Relaxed structures: Ti6Pt7Al16

In Ti6Pt7Al16, one Al atom in 16 (13-fold site) was replaced by In or Pb. All runs used one cell of 29 atoms, in which the atoms and the lattice relaxed.

Ti6Pt7Al16 (Fm-3m), relaxed in optPBE-vdW (VASP):
{"group": "Fm-3m", "cell": {"a": 12.268}, "sites": [["Al", "32f", 0.1203, 0.1203, 0.1203], ["Al", "32f", 0.1596, 0.1596, 0.3404], ["Pt", "4a", 0, 0, 0], ["Pt", "24d", 0, 0.25, 0.25], ["Ti", "24e", 0, 0, 0.3287]]}

Ti6Pt7Al16 (Fm-3m), relaxed in r2SCAN+SOC (our DFT code):
{"group": "Fm-3m", "cell": {"a": 12.147}, "sites": [["Al", "32f", 0.12, 0.12, 0.12], ["Al", "32f", 0.1612, 0.1612, 0.3388], ["Pt", "4a", 0, 0, 0], ["Pt", "24d", 0, 0.25, 0.25], ["Ti", "24e", 0, 0, 0.327]]}

In substituting for Al (13-fold site) in Ti6Pt7Al16 (Fm-3m), 1 in 16, relaxed in r2SCAN (our DFT code):
{"group": "R3m", "cell": {"a": 8.63, "c": 21.257}, "sites": [["Al", "3a", 0, 0, 0.122], ["Al", "3a", 0, 0, 0.3403], ["Al", "3a", 0, 0, 0.6607], ["Al", "9b", 0.0102, 0.5051, 0.6285], ["Al", "9b", 0.0948, 0.5474, 0.8871], ["Al", "9b", 0.1725, 0.3451, 0.7069], ["Al", "9b", 0.214, 0.4281, 0.4451], ["In", "3a", 0, 0, 0.8824], ["Pt", "3a", 0, 0, 0.0069], ["Pt", "9b", 0.1668, 0.3335, 0.3325], ["Pt", "9b", 0.1707, 0.3415, 0.831], ["Ti", "9b", 0.1073, 0.5537, 0.2226], ["Ti", "9b", 0.2172, 0.4344, 0.1088]]}

In substituting for Al (13-fold site) in Ti6Pt7Al16 (Fm-3m), 1 in 16, relaxed in PBEsol (our DFT code):
{"group": "R3m", "cell": {"a": 8.61, "c": 21.205}, "sites": [["Al", "3a", 0, 0, 0.1223], ["Al", "3a", 0, 0, 0.3416], ["Al", "3a", 0, 0, 0.6591], ["Al", "9b", 0.0106, 0.5053, 0.6283], ["Al", "9b", 0.0914, 0.5457, 0.8868], ["Al", "9b", 0.1722, 0.3445, 0.7069], ["Al", "9b", 0.212, 0.4241, 0.4458], ["In", "3a", 0, 0, 0.8823], ["Pt", "3a", 0, 0, 0.0071], ["Pt", "9b", 0.1668, 0.3336, 0.3326], ["Pt", "9b", 0.1706, 0.3412, 0.8311], ["Ti", "9b", 0.1073, 0.5536, 0.2226], ["Ti", "9b", 0.2165, 0.433, 0.1085]]}

In substituting for Al (13-fold site) in Ti6Pt7Al16 (Fm-3m), 1 in 16, relaxed in optPBE-vdW (VASP):
{"group": "R3m", "cell": {"a": 8.707, "c": 21.477}, "sites": [["Al", "3a", 0, 0, 0.1224], ["Al", "3a", 0, 0, 0.3422], ["Al", "3a", 0, 0, 0.6587], ["Al", "9b", 0.0098, 0.5049, 0.6286], ["Al", "9b", 0.0907, 0.5453, 0.8867], ["Al", "9b", 0.1721, 0.3443, 0.7069], ["Al", "9b", 0.2121, 0.4242, 0.4456], ["In", "3a", 0, 0, 0.8826], ["Pt", "3a", 0, 0, 0.0077], ["Pt", "9b", 0.1667, 0.3335, 0.3325], ["Pt", "9b", 0.1713, 0.3425, 0.8307], ["Ti", "9b", 0.1095, 0.5547, 0.2218], ["Ti", "9b", 0.218, 0.436, 0.1094]]}

In substituting for Al (13-fold site) in Ti6Pt7Al16 (Fm-3m), 1 in 16, relaxed in r2SCAN+SOC (our DFT code):
{"group": "R3m", "cell": {"a": 8.621, "c": 21.241}, "sites": [["Al", "3a", 0, 0, 0.1219], ["Al", "3a", 0, 0, 0.3403], ["Al", "3a", 0, 0, 0.6609], ["Al", "9b", 0.0106, 0.5053, 0.6286], ["Al", "9b", 0.0948, 0.5474, 0.8871], ["Al", "9b", 0.1728, 0.3455, 0.7069], ["Al", "9b", 0.2143, 0.4286, 0.445], ["In", "3a", 0, 0, 0.8824], ["Pt", "3a", 0, 0, 0.0068], ["Pt", "9b", 0.1667, 0.3334, 0.3325], ["Pt", "9b", 0.1707, 0.3413, 0.8311], ["Ti", "9b", 0.1073, 0.5537, 0.2226], ["Ti", "9b", 0.2172, 0.4345, 0.1088]]}

In substituting for Al (13-fold site) in Ti6Pt7Al16 (Fm-3m), 1 in 16, relaxed in HSE06 (our DFT code):
{"group": "R3m", "cell": {"a": 8.622, "c": 21.237}, "sites": [["Al", "3a", 0, 0, 0.122], ["Al", "3a", 0, 0, 0.3413], ["Al", "3a", 0, 0, 0.6596], ["Al", "9b", 0.0104, 0.5052, 0.6285], ["Al", "9b", 0.0923, 0.5461, 0.8868], ["Al", "9b", 0.1726, 0.3452, 0.7069], ["Al", "9b", 0.2127, 0.4254, 0.4455], ["In", "3a", 0, 0, 0.8823], ["Pt", "3a", 0, 0, 0.0069], ["Pt", "9b", 0.1667, 0.3335, 0.3325], ["Pt", "9b", 0.1706, 0.3412, 0.8312], ["Ti", "9b", 0.1101, 0.555, 0.2218], ["Ti", "9b", 0.2186, 0.4371, 0.1095]]}

Pb substituting for Al (13-fold site) in Ti6Pt7Al16 (Fm-3m), 1 in 16, relaxed in r2SCAN (our DFT code):
{"group": "R3m", "cell": {"a": 8.638, "c": 21.474}, "sites": [["Al", "3a", 0, 0, 0.1228], ["Al", "3a", 0, 0, 0.3422], ["Al", "3a", 0, 0, 0.661], ["Al", "9b", 0.0061, 0.503, 0.6309], ["Al", "9b", 0.0949, 0.5475, 0.8873], ["Al", "9b", 0.1723, 0.3447, 0.7068], ["Al", "9b", 0.2152, 0.4303, 0.4433], ["Pb", "3a", 0, 0, 0.8841], ["Pt", "3a", 0, 0, 0.0102], ["Pt", "9b", 0.0001, 0.5001, 0.9984], ["Pt", "9b", 0.1727, 0.3454, 0.8296], ["Ti", "9b", 0.1102, 0.5551, 0.2214], ["Ti", "9b", 0.2163, 0.4326, 0.109]]}

Pb substituting for Al (13-fold site) in Ti6Pt7Al16 (Fm-3m), 1 in 16, relaxed in PBEsol (our DFT code):
{"group": "R3m", "cell": {"a": 8.618, "c": 21.423}, "sites": [["Al", "3a", 0, 0, 0.1233], ["Al", "3a", 0, 0, 0.3436], ["Al", "3a", 0, 0, 0.6587], ["Al", "9b", 0.0067, 0.5034, 0.6307], ["Al", "9b", 0.0917, 0.5459, 0.887], ["Al", "9b", 0.1719, 0.3437, 0.7067], ["Al", "9b", 0.2129, 0.4258, 0.444], ["Pb", "3a", 0, 0, 0.8842], ["Pt", "3a", 0, 0, 0.0107], ["Pt", "9b", 0.1667, 0.3333, 0.3318], ["Pt", "9b", 0.1724, 0.3449, 0.8297], ["Ti", "9b", 0.1104, 0.5552, 0.2211], ["Ti", "9b", 0.215, 0.43, 0.1086]]}

Pb substituting for Al (13-fold site) in Ti6Pt7Al16 (Fm-3m), 1 in 16, relaxed in optPBE-vdW (VASP):
{"group": "R3m", "cell": {"a": 8.712, "c": 21.76}, "sites": [["Al", "3a", 0, 0, 0.1235], ["Al", "3a", 0, 0, 0.3447], ["Al", "3a", 0, 0, 0.6576], ["Al", "9b", 0.0059, 0.503, 0.6315], ["Al", "9b", 0.0914, 0.5457, 0.8871], ["Al", "9b", 0.1717, 0.3433, 0.7067], ["Al", "9b", 0.2135, 0.4269, 0.4437], ["Pb", "3a", 0, 0, 0.8849], ["Pt", "3a", 0, 0, 0.012], ["Pt", "9b", 0.1667, 0.3334, 0.3317], ["Pt", "9b", 0.1735, 0.347, 0.8288], ["Ti", "9b", 0.1106, 0.2213, 0.5532], ["Ti", "9b", 0.2163, 0.4326, 0.1096]]}

Pb substituting for Al (13-fold site) in Ti6Pt7Al16 (Fm-3m), 1 in 16, relaxed in r2SCAN+SOC (our DFT code):
{"group": "R3m", "cell": {"a": 8.627, "c": 21.46}, "sites": [["Al", "3a", 0, 0, 0.1225], ["Al", "3a", 0, 0, 0.3423], ["Al", "3a", 0, 0, 0.6612], ["Al", "9b", 0.0063, 0.5032, 0.631], ["Al", "9b", 0.0951, 0.5476, 0.8873], ["Al", "9b", 0.1725, 0.345, 0.7068], ["Al", "9b", 0.2155, 0.431, 0.4431], ["Pb", "3a", 0, 0, 0.8842], ["Pt", "3a", 0, 0, 0.0098], ["Pt", "9b", 0.0003, 0.5002, 0.9983], ["Pt", "9b", 0.1726, 0.3451, 0.8297], ["Ti", "9b", 0.11, 0.555, 0.2214], ["Ti", "9b", 0.2163, 0.4326, 0.1091]]}

Pb substituting for Al (13-fold site) in Ti6Pt7Al16 (Fm-3m), 1 in 16, relaxed in HSE06 (our DFT code):
{"group": "R3m", "cell": {"a": 8.623, "c": 21.459}, "sites": [["Al", "3a", 0, 0, 0.1229], ["Al", "3a", 0, 0, 0.3433], ["Al", "3a", 0, 0, 0.6603], ["Al", "9b", 0.0061, 0.5031, 0.6308], ["Al", "9b", 0.0914, 0.5457, 0.8868], ["Al", "9b", 0.1725, 0.345, 0.7069], ["Al", "9b", 0.2151, 0.4302, 0.4432], ["Pb", "3a", 0, 0, 0.8845], ["Pt", "3a", 0, 0, 0.0103], ["Pt", "9b", 0.0007, 0.5004, 0.9981], ["Pt", "9b", 0.1723, 0.3446, 0.8302], ["Ti", "9b", 0.1105, 0.2211, 0.5538], ["Ti", "9b", 0.2177, 0.4354, 0.1096]]}
